Relaxed structures: HfGeN2O

In HfGeN2O, one N atom in 14 (next to 2 Ge and 1 Hf) was replaced by C, Si or P. All runs used one cell of 35 atoms, in which the atoms and the lattice relaxed.

HfGeN2O (Cm), relaxed in HSE06:
{"group": "Cm", "cell": {"a": 11.355, "b": 3.227, "c": 5.391, "beta": 117.77}, "sites": [["Ge", "2a", 0.3171, 0, 0.5544], ["Hf", "2a", 0.1802, 0.5, 0.922], ["N", "2a", 0.2401, 0, 0.17], ["N", "2a", 0.272, 0.5, 0.6692], ["O", "2a", 0.4903, 0, 0.6849]]}

C substituting for N (next to 2 Ge and 1 Hf) in HfGeN2O (Cm), 1 in 14, spin-polarized, relaxed in HSE06:
35
Lattice="-2.5126 -6.4866 4.7884 0.6726 1.6119 9.4894 -8.2564 1.6344 4.8556" pbc="T T T"
O -0.86 -1.679 1.454
N -4.837 0.025 4.212
Ge -4.812 -1.576 5.207
O -3.373 -4.79 6.239
O -3.367 -1.543 6.208
N -0.545 -0.032 6.202
N -6.277 -1.603 6.317
N -6.329 1.633 6.282
Hf -7.287 -3.225 6.935
Hf -1.555 -1.629 6.873
Hf -7.295 0.003 6.941
N -1.593 -1.675 8.941
C -1.619 1.616 8.889
N -7.36 -3.222 9.001
N -7.317 -0.009 9.007
Ge -1.598 -3.277 9.904
Ge -1.621 -0.067 9.919
Ge -7.389 -4.843 9.952
Ge -7.341 -1.616 9.986
Ge -7.325 1.605 9.97
O -5.95 -4.835 10.957
N -3.079 -3.244 10.99
O -5.904 -1.634 10.996
N -3.098 -0.032 11.026
O -5.891 1.612 10.976
N -8.806 -1.61 11.098
Hf -4.105 -4.884 11.474
Hf -4.081 1.613 11.635
Hf -9.811 -3.228 11.726
Hf -4.094 -1.644 11.669
N -4.131 -1.573 13.74
N -9.855 -3.263 13.794
Ge -4.136 -3.188 14.707
N -5.608 -3.234 15.816
O -8.427 -1.655 15.775

C substituting for N (next to 2 Ge and 1 Hf) in HfGeN2O (Cm), 1 in 14, spin-polarized, relaxed in PBEsol (doubtful: it relaxed to a cell whose proportions differ from the given one's by over 8%):
35
Lattice="-2.5143 -6.4614 4.788 0.6813 1.6076 9.4954 -8.2638 1.6265 4.8523" pbc="T T T"
O -0.871 -1.675 1.483
N -4.814 0.024 4.199
Ge -4.809 -1.571 5.201
O -3.375 -1.538 6.237
N -0.552 -0.028 6.196
O -3.386 -4.772 6.268
N -6.292 -1.597 6.3
N -6.346 1.626 6.265
Hf -7.298 -3.213 6.928
Hf -1.558 -1.621 6.874
Hf -7.307 0.003 6.935
N -1.568 -1.667 8.936
C -1.599 1.611 8.882
N -7.339 -3.209 8.989
N -7.3 -0.009 8.996
Ge -7.388 -4.824 9.947
Ge -1.59 -3.265 9.905
Ge -1.61 -0.059 9.916
Ge -7.339 -1.61 9.982
Ge -7.325 1.599 9.967
O -5.966 -4.815 10.996
N -3.086 -3.231 10.984
O -5.912 -1.626 11.024
N -3.102 -0.029 11.017
O -5.902 1.603 11.008
N -8.82 -1.605 11.084
Hf -4.114 -4.863 11.485
Hf -4.084 1.608 11.634
Hf -9.823 -3.216 11.721
Hf -4.096 -1.636 11.668
N -4.104 -1.567 13.732
N -9.837 -3.251 13.783
Ge -4.125 -3.181 14.702
N -5.614 -3.221 15.805
O -8.438 -1.652 15.807

C substituting for N (next to 2 Ge and 1 Hf) in HfGeN2O (Cm), 1 in 14, spin-polarized, relaxed in r2SCAN:
35
Lattice="-2.5075 -6.4704 4.7955 0.6691 1.6037 9.4968 -8.2586 1.6362 4.8609" pbc="T T T"
O -0.87 -1.673 1.476
N -4.819 0.028 4.212
Ge -4.808 -1.569 5.211
O -3.376 -1.533 6.234
N -0.552 -0.034 6.196
O -3.382 -4.773 6.268
N -6.282 -1.596 6.311
N -6.34 1.632 6.273
Hf -7.287 -3.215 6.942
Hf -1.556 -1.628 6.879
Hf -7.299 0.005 6.947
N -1.577 -1.674 8.946
C -1.611 1.61 8.891
N -7.34 -3.211 9.007
N -7.302 -0.006 9.012
Ge -1.595 -3.273 9.913
Ge -1.62 -0.066 9.924
Ge -7.384 -4.827 9.962
Ge -7.338 -1.609 9.995
Ge -7.326 1.604 9.978
O -5.962 -4.816 10.994
N -3.085 -3.24 10.99
O -5.913 -1.625 11.027
N -3.105 -0.034 11.023
O -5.906 1.611 11.007
N -8.811 -1.604 11.097
Hf -4.109 -4.875 11.49
Hf -4.087 1.606 11.643
Hf -9.813 -3.217 11.738
Hf -4.096 -1.643 11.679
N -4.115 -1.571 13.749
N -9.837 -3.253 13.805
Ge -4.133 -3.185 14.717
N -5.614 -3.228 15.818
O -8.44 -1.647 15.812

Si substituting for N (next to 2 Ge and 1 Hf) in HfGeN2O (Cm), 1 in 14, spin-polarized, relaxed in HSE06:
35
Lattice="-2.4596 -6.6072 4.809 0.7657 1.6355 9.5795 -8.1664 1.6514 4.813" pbc="T T T"
O -0.865 -1.892 1.62
N -4.881 0.065 4.178
Ge -4.754 -1.504 5.219
O -3.297 -1.43 6.209
N -0.431 -0.18 6.253
N -6.269 1.684 6.338
O -3.303 -4.692 6.384
N -6.19 -1.61 6.364
Hf -7.18 -3.264 6.964
Hf -1.529 -1.66 6.984
Hf -7.196 -0.009 6.989
Si -1.355 1.635 8.64
N -7.351 -3.251 9.02
N -7.152 -0.089 9.045
N -1.435 -1.807 9.052
Ge -7.351 -4.904 9.92
Ge -1.449 -3.366 10.022
Ge -7.13 1.505 10.014
Ge -7.248 -1.68 10.05
Ge -1.488 -0.241 10.081
O -5.76 -4.903 10.666
Hf -3.859 -5.014 10.796
O -5.638 1.626 10.897
N -2.954 -3.236 11.037
O -5.808 -1.705 11.061
N -8.697 -1.664 11.195
N -2.989 -0.098 11.174
Hf -3.885 1.637 11.696
Hf -9.686 -3.285 11.839
Hf -4.015 -1.711 11.806
N -3.986 -1.477 13.88
N -9.927 -3.404 13.954
Ge -3.937 -3.066 14.856
O -8.174 -1.853 15.791
N -5.375 -3.261 16.012

Si substituting for N (next to 2 Ge and 1 Hf) in HfGeN2O (Cm), 1 in 14, spin-polarized, relaxed in PBEsol (doubtful: it relaxed to a cell whose proportions differ from the given one's by over 8%):
35
Lattice="-2.4541 -6.5912 4.798 0.7863 1.6299 9.5668 -8.169 1.6459 4.7893" pbc="T T T"
O -0.868 -1.884 1.636
N -4.869 0.066 4.153
Ge -4.747 -1.5 5.198
O -3.296 -1.427 6.213
N -6.196 -1.61 6.336
N -0.424 -0.187 6.262
N -6.269 1.679 6.325
O -3.299 -4.688 6.376
Hf -7.176 -3.261 6.936
Hf -1.528 -1.664 6.978
Hf -7.2 -0.012 6.964
Si -1.293 1.628 8.581
N -7.332 -3.246 8.986
N -1.405 -1.799 9.036
N -7.141 -0.098 9.012
Ge -7.338 -4.893 9.894
Ge -1.428 -3.356 10.015
Ge -7.243 -1.682 10.025
Ge -7.123 1.494 9.989
Ge -1.461 -0.222 10.052
Hf -3.836 -5.006 10.744
O -5.739 -4.89 10.65
O -5.625 1.63 10.875
N -2.943 -3.225 11.029
O -5.803 -1.692 11.053
N -2.977 -0.089 11.139
N -8.701 -1.671 11.169
Hf -3.872 1.637 11.665
Hf -9.693 -3.285 11.814
Hf -4.004 -1.697 11.774
N -3.947 -1.474 13.836
N -9.952 -3.399 13.925
Ge -3.905 -3.074 14.802
O -8.154 -1.867 15.771
N -5.35 -3.257 15.965

Si substituting for N (next to 2 Ge and 1 Hf) in HfGeN2O (Cm), 1 in 14, spin-polarized, relaxed in r2SCAN:
35
Lattice="-2.4536 -6.5915 4.8194 0.757 1.6252 9.588 -8.1727 1.6566 4.8225" pbc="T T T"
O -0.877 -1.906 1.652
N -4.863 0.073 4.18
Ge -4.752 -1.493 5.226
O -3.305 -1.412 6.233
N -0.445 -0.186 6.243
N -6.3 1.681 6.323
O -3.316 -4.651 6.422
N -6.199 -1.602 6.36
Hf -7.184 -3.253 6.973
Hf -1.531 -1.667 6.99
Hf -7.206 -0.008 7.002
Si -1.312 1.628 8.658
N -7.334 -3.24 9.03
N -1.42 -1.81 9.058
N -7.14 -0.084 9.056
Ge -7.358 -4.886 9.937
Ge -1.451 -3.372 10.028
Ge -7.138 1.511 10.024
Ge -7.247 -1.671 10.063
Ge -1.486 -0.246 10.089
O -5.793 -4.878 10.743
Hf -3.888 -5.01 10.838
O -5.661 1.624 10.939
N -2.97 -3.234 11.027
O -5.817 -1.693 11.092
N -8.703 -1.658 11.2
N -2.999 -0.098 11.168
Hf -3.896 1.631 11.707
Hf -4.017 -1.707 11.816
Hf -9.694 -3.273 11.853
N -3.974 -1.473 13.889
N -9.902 -3.396 13.96
Ge -3.937 -3.058 14.872
O -8.201 -1.85 15.84
N -5.389 -3.255 16.013
